Relaxed structures: LiLaW2O8

In LiLaW2O8, every W atom was replaced by Mo or Te. Each began in the structure of LiLaW2O8, and the atoms and the lattice relaxed within its symmetry.

LiLaW2O8 (I-4), unstable to distortion according to a learned potential, relaxed in PBE (SIESTA):
{"group": "I-4", "cell": {"a": 5.358, "c": 11.485}, "sites": [["La", "2a", 0, 0, 0], ["Li", "2d", 0, 0.5, 0.75], ["O", "8g", 0.1467, 0.2422, 0.5861], ["O", "8g", 0.1521, 0.7359, 0.1629], ["W", "2b", 0, 0, 0.5], ["W", "2c", 0, 0.5, 0.25]]}

LiLaMo2O8 (I-4), unstable to distortion according to a learned potential, relaxed in PBE (SIESTA):
{"group": "I-4", "cell": {"a": 5.336, "c": 11.553}, "sites": [["La", "2a", 0, 0, 0], ["Li", "2d", 0, 0.5, 0.75], ["Mo", "2b", 0, 0, 0.5], ["Mo", "2c", 0, 0.5, 0.25], ["O", "8g", 0.1423, 0.2447, 0.5845], ["O", "8g", 0.1487, 0.7376, 0.1643]]}
